BaSrHfS4 (P21/m)

BaSrHfS4 was derived from BaSrTiS4 (P21/m) by replacing Ti by Hf.

Method
We optimised the atoms and lattice with plane-wave HSE06 in VASP, keeping the symmetry. For comparison we relaxed it with r2SCAN (VASP) and the machine-learned potential PET-MAD-S 1.6.

Computing times, on virtual CPUs of a shared Intel Xeon server
Method | k-points | One run
HSE06 (VASP) | 3×3×2 | not given
r2SCAN (VASP) | 4×4×3 | not given
GLLB-SC (GPAW) | 4×4×3 | 5.7 min on 2 CPUs
MS1 (VASP) | 4×4×3 | not given
PBEsol0 (VASP) | 2×2×2 | not given
PET-MAD-S 1.6 | n/a | under 1 s on 1 CPU
One run is the wall time to compute the 14-atom cell from scratch, at fixed geometry with those k-points, plus any analysis of its bands, orbitals and charges, which differs between methods. Semilocal runs correct the energies, forces and stresses of HSE06 (VASP) for a coarse k-mesh, and a single run's time leaves them out.

A machine-learned potential finds that this structure, once disturbed, distorts and gains at least 21 meV per atom. The formation energy's elemental references include the S8 molecule. The HSE06 k-mesh is coarse, which can put its gap about 0.05 eV off.

Properties
Property | Method and value
Band gap (eV) | HSE06 gives 3.44, r2SCAN gives 2.88
Formation energy (eV/atom) | HSE06 gives −2.016, r2SCAN gives −2.143, PET-MAD-S 1.6 gives −2.159
Volume per atom (Å³) | HSE06 gives 29.32, r2SCAN gives 29.21, PET-MAD-S 1.6 gives 28.86
Harmonic-mean electron mass (m_e) | r2SCAN gives 0.637
Harmonic-mean hole mass (m_e) | r2SCAN gives 1.46

In HSE06 the gap is direct. GLLB-SC in the program GPAW disagrees on the band gap, giving 4.69 eV.

Stability
At 0 K, PET-MAD-S 1.6 finds it unstable against strain.

Structure
The crystal is monoclinic (P21/m). Its primitive cell in extended XYZ format, in Å:
14
Lattice="7.1195 0 0.0648 0 7.0168 0 -2.7186 0 8.1907" pbc="T T T"
S 6.44 5.263 0.783
S -2.039 1.754 7.473
S 4.955 5.263 5.282
S -0.554 1.754 2.973
S 2.81 3.533 2.021
S 1.591 3.484 6.235
S 1.591 0.025 6.235
S 2.81 6.992 2.021
Hf 3.081 5.263 6.721
Hf 1.32 1.754 1.535
Sr -0.526 5.263 7.797
Sr 4.927 1.754 0.459
Ba 0.512 5.263 3.6
Ba 3.889 1.754 4.656